Relaxed structures: BAs

Films of BAs with (110) faces were cut to different thicknesses. Each has the bulk's composition, and bare surfaces. The in-plane lattice was held at the bulk's, and all atoms relaxed.

The (110) surface of BAs (F-43m), 6.7 Å film, relaxed in PBEsol (GPAW):
8
Lattice="4.7745 0 0 0 3.3761 0 0 0 18.0583" pbc="T T F"
As 3.583 0 6.318
B 2.585 1.688 6.874
B 4.685 0 8.15
As 1.082 1.688 8.192
As 3.469 0 9.866
B 2.298 1.688 9.908
B 0.198 0 11.184
As 1.196 1.688 11.741

The (110) surface of BAs (F-43m), 11.8 Å film, relaxed in PBEsol (GPAW):
14
Lattice="4.7745 0 0 0 3.3761 0 0 0 23.1166" pbc="T T F"
As 3.628 0 6.318
B 2.632 1.688 6.871
B 4.719 0 8.166
As 1.117 1.688 8.176
As 3.529 0 9.858
B 2.339 1.688 9.879
B 4.715 0 11.558
As 1.134 1.688 11.558
B 2.339 1.688 13.237
As 3.529 0 13.258
As 1.117 1.688 14.94
B 4.719 0 14.951
B 2.632 1.688 16.246
As 3.628 0 16.799

The (110) surface of BAs (F-43m), 21.9 Å film, relaxed in PBEsol (GPAW):
26
Lattice="4.7745 0 0 0 3.3761 0 0 0 33.2332" pbc="T T F"
As 3.654 0 6.312
B 2.657 1.688 6.863
B 4.746 0 8.159
As 1.143 1.688 8.17
As 3.556 0 9.85
B 2.365 1.688 9.874
B 4.743 0 11.548
As 1.162 1.688 11.553
As 3.55 0 13.238
B 2.357 1.688 13.241
B 4.743 0 14.928
As 1.162 1.688 14.928
As 3.549 0 16.617
B 2.356 1.688 16.617
B 4.743 0 18.305
As 1.162 1.688 18.305
As 3.55 0 19.995
B 2.357 1.688 19.993
B 4.743 0 21.685
As 1.162 1.688 21.68
As 3.556 0 23.383
B 2.365 1.688 23.36
B 4.746 0 25.074
As 1.143 1.688 25.064
B 2.657 1.688 26.37
As 3.654 0 26.921
